Relaxed structures: OsB2

In OsB2, every B atom was replaced by C or P. Each began in the structure of OsB2, and the atoms and the lattice relaxed within its symmetry.

OsC2 (Pmmn), relaxed in r2SCAN:
{"group": "Pmmn", "origin": 2, "cell": {"a": 2.778, "b": 4.136, "c": 5.84}, "sites": [["C", "4e", 0.25, 0.0827, 0.7618], ["Os", "2a", 0.25, 0.25, 0.136]]}

OsC2 (Pmmn), relaxed in PBEsol:
{"group": "Pmmn", "origin": 2, "cell": {"a": 2.766, "b": 4.14, "c": 5.635}, "sites": [["C", "4e", 0.25, 0.082, 0.7553], ["Os", "2a", 0.25, 0.25, 0.1381]]}

OsP2 (Immm), relaxed in PBEsol:
{"group": "Immm", "cell": {"a": 3.917, "b": 4.057, "c": 5.635}, "sites": [["Os", "2a", 0, 0, 0], ["P", "4j", 0, 0.5, 0.2436]]}

OsC2 (Immm), held on the lattice of OsB2, relaxed in r2SCAN:
{"group": "Immm", "cell": {"a": 2.877, "b": 4.073, "c": 4.685}, "sites": [["C", "4j", 0, 0.5, 0.1521], ["Os", "2a", 0, 0, 0]]}

OsC2 (Immm), held on the lattice of OsB2, relaxed in PBEsol:
{"group": "Immm", "cell": {"a": 2.863, "b": 4.063, "c": 4.67}, "sites": [["C", "4j", 0, 0.5, 0.1535], ["Os", "2a", 0, 0, 0]]}
